Cubic Ni3OsAl4 from first principles

Ni3OsAl4 was modelled from OsAl (Pm-3m) by replacing 75% of the Os by Ni in an ordered pattern.

Method
We optimised the atoms and lattice with plane-wave PBEsol in VASP, keeping the symmetry. For comparison we relaxed it with the machine-learned potential PET-OMAD-S.

Computing times, on virtual CPUs of a shared Intel Xeon server
Method | k-points | One run
PBEsol (VASP) | 8×8×8 | 34 s on 1 CPU
rSCAN (VASP) | 8×8×8 | 2.9 min on 1 CPU
PET-OMAD-S | n/a | under 1 s on 1 CPU
One run is the wall time to compute the 8-atom cell from scratch, at fixed geometry with those k-points, plus any analysis of its bands, orbitals and charges, which differs between methods.

The properties listed below are for a state with no moment on Ni. The thermal expansion is from quasi-harmonic theory to first order, for the perfect crystal. Against 85 measured crystals, PBEsol's mean coefficient was typically 8% off in insulators and 12% in metals, mostly too low, and one time in ten a quarter off or more. The phonons were computed in supercells, with k-meshes of their own and a smearing of 0.3 eV. The learned potential's expansion is only a rough guide: typically 10% off PBEsol's, and at times a third or more. A metal's electrons add a small part, which the learned potential leaves out. The heat capacity is that of harmonic phonons and any free electrons at the static lattice, with the work of expansion. Against 97 measured crystals, PBEsol's heat capacity was typically 1.5% off, and one time in ten 5% or more.

Properties
Property | Method and value
Formation energy (eV/atom) | PBEsol gives −0.618
Volume per atom (Å³) | PBEsol gives 12.26, PET-OMAD-S gives 12.24
Mean linear thermal expansion coefficient at 300 K (10⁻⁶/K) | PBEsol gives 9.99, PET-OMAD-S gives 10.61
Heat capacity at constant pressure at 300 K (J/(K·mol of atoms)) | PBEsol gives 22.8, PET-OMAD-S gives 22.6

It has no band gap in PBEsol, and the states at the Fermi level are mainly Ni d and Os d.

Stability
At 0 K, PBEsol finds no imaginary vibration at the zone centre. Its PBEsol energy of mixing from OsAl and NiAl in the Pm-3m structure is −13 meV/atom.

Structure
The crystal is cubic (Im-3m). Its primitive cell in extended XYZ format, in Å:
8
Lattice="2.9052 2.9052 2.9052 -2.9052 2.9052 -2.9052 -2.9052 -2.9052 2.9052" pbc="T T T"
Al 0 0 0
Al -2.905 0 0
Al 0 0 2.905
Al 0 2.905 0
Ni 1.453 1.453 1.453
Ni -1.453 1.453 1.453
Ni -1.453 -1.453 1.453
Os -1.453 1.453 -1.453